Relaxed structures: InGaSeTe

One point defect at a time was put into InGaSeTe: Se vacancy; Ga-on-In antisite. The perfect cell has 32 atoms. Its lattice was held, and the atoms relaxed.

InGaSeTe (P-6m2), relaxed in PBE+D3(BJ) (VASP):
{"group": "P-6m2", "cell": {"a": 4.051, "c": 16.713}, "sites": [["Ga", "2g", 0, 0, 0.0736], ["In", "2h", "1/3", "2/3", 0.4172], ["Se", "2h", "1/3", "2/3", 0.1356], ["Te", "2g", 0, 0, 0.325]]}

A neutral Se vacancy in InGaSeTe (P-6m2), 32-atom cell, relaxed in PBE+D3(BJ) (VASP):
31
Lattice="4.0509 7.0163 0 4.0509 -7.0163 0 0 0 -16.7133" pbc="T T T"
Ga 4.741 0.407 -15.666
Ga 7.413 0.407 -15.666
Ga 6.077 2.727 -15.662
Ga 6.077 -3.498 -15.481
Se 4.124 -4.626 -14.304
Se 6.077 -1.247 -14.305
Se 3.979 2.39 -14.304
Te 2.026 -3.503 -11.282
Te 0.018 -0.019 -11.287
Te 4.034 -0.019 -11.287
Te 2.026 3.501 -11.259
In 4.04 -4.697 -9.741
In 2.026 -1.181 -9.712
In 6.077 -1.16 -9.743
In 4.063 2.319 -9.741
In 4.045 -4.693 -6.976
In 2.026 -1.179 -6.956
In 6.077 -1.167 -6.978
In 4.057 2.324 -6.976
Te 2.026 3.501 -5.451
Te 4.052 -0.009 -5.422
Te 6.077 3.496 -5.425
Te 4.051 7.007 -5.422
Se 4.072 -4.661 -2.305
Se 6.077 -1.187 -2.303
Se 4.03 2.355 -2.305
Se 2.026 -1.166 -2.229
Ga 6.077 -3.503 -1.228
Ga 4.059 0.01 -1.24
Ga 8.094 0.01 -1.24
Ga 6.077 3.503 -1.241

A neutral Ga-on-In antisite in InGaSeTe (P-6m2), 32-atom cell, relaxed in PBE+D3(BJ) (VASP):
{"group": "P3m1", "cell": {"a": 8.102, "c": 16.713}, "sites": [["Ga", "1a", 0, 0, 0.4119], ["Ga", "1b", "1/3", "2/3", 0.0739], ["Ga", "1b", "1/3", "2/3", 0.9264], ["Ga", "3d", 0.3333, 0.1667, 0.9266], ["Ga", "3d", 0.3333, 0.1667, 0.0739], ["In", "1a", 0, 0, 0.5701], ["In", "3d", 0.005, 0.5025, 0.584], ["In", "3d", 0.0073, 0.5036, 0.4188], ["Se", "1a", 0, 0, 0.136], ["Se", "1a", 0, 0, 0.8646], ["Se", "3d", 0.5002, 0.0004, 0.1361], ["Se", "3d", 0.5003, 0.0005, 0.8644], ["Te", "1b", "1/3", "2/3", 0.3217], ["Te", "1b", "1/3", "2/3", 0.6794], ["Te", "3d", 0.3246, 0.1623, 0.331], ["Te", "3d", 0.3247, 0.1624, 0.6705]]}
